Relaxed structures: MnS

In MnS, every Mn atom was replaced by Mg, Ni, Zn or Cd. Each began in the structure of MnS, and the atoms and the lattice relaxed within its symmetry.

MnS (Cmc21), spin-polarized, relaxed in PBEsol (VASP):
{"group": "Cmc2_1", "cell": {"a": 3.818, "b": 6.421, "c": 6.322}, "sites": [["Mn", "4a", 0, 0.33, 0.4967], ["S", "4a", 0, 0.3333, 0.1283]]}

NiS (Cmc21), held on the lattice of MnS, relaxed in PBEsol (VASP):
{"group": "Cmc2_1", "cell": {"a": 3.814, "b": 6.417, "c": 6.326}, "sites": [["Ni", "4a", 0, 0.334, 0.0015], ["S", "4a", 0, 0.3309, 0.3735]]}
